Computed properties of PtPd5TaSi2 (Pm)

PtPd5TaSi2 was modelled from PtPd5GeSi2 (Pm; itself made from Pd2Si by substitution) by replacing Ge by Ta.

Our DFT code relaxed the cell in r2SCAN, with our DFT code's soft PAW datasets, plane waves to 500 eV, Gaussian smearing of 0.1 eV. A copy was also relaxed with PBEsol (our DFT code) and the machine-learned potential PET-MAD-S 1.6.

Computing times, on virtual CPUs of a shared Intel Xeon (Granite Rapids) server
Method | k-points | One run
r2SCAN (our DFT code) | 6×10×6 | 3.6 min on 4 CPUs
r2SCAN (VASP) | 6×10×6 | not given
PBEsol (our DFT code) | 6×10×6 | 3.3 min on 2 CPUs
SCAN (VASP) | 6×10×6 | not given
PET-MAD-S 1.6 | n/a | under 1 s on 1 CPU
One run is the wall time to compute the 9-atom cell from scratch, at fixed geometry with those k-points, plus any analysis of its bands, orbitals and charges, which differs between methods.

The cell's proportions changed by 35% as it relaxed. The density of states is a broadened average over interpolated bands, and can be 20% or more from the value at the Fermi level itself.

The crystal is monoclinic (Pm). Its primitive cell in extended XYZ format, in Å:
9
Lattice="-7.0401 -0.0002 0.219 -0.0001 2.9856 0 3.7095 0.0002 -6.4278" pbc="T T T"
Si 0.007 0 -4.168
Si -6.897 1.493 0.177
Ta -3.459 0 -2.005
Pd -5.964 0 -1.552
Pd -1.779 0 -0.02
Pd -1.158 1.493 -2.391
Pd 1.972 1.493 -4.067
Pd -0.598 1.493 -6.138
Pt -2.488 0 -4.45

Property | Method and value
Formation energy (eV/atom) | r2SCAN gives −0.512, PBEsol gives −0.559, PET-MAD-S 1.6 gives −0.544
Volume per atom (Å³) | r2SCAN gives 14.74, PBEsol gives 14.48, PET-MAD-S 1.6 gives 14.74
Bulk modulus (GPa) | PET-MAD-S 1.6 gives 180
Density of states at E_F (states/eV per atom) | r2SCAN gives 0.32, PBEsol gives 0.36

It has no band gap in r2SCAN, and the states at the Fermi level are mainly Ta d and Pd d.

At 0 K, PET-MAD-S 1.6 finds no imaginary vibration in a supercell of 36 atoms.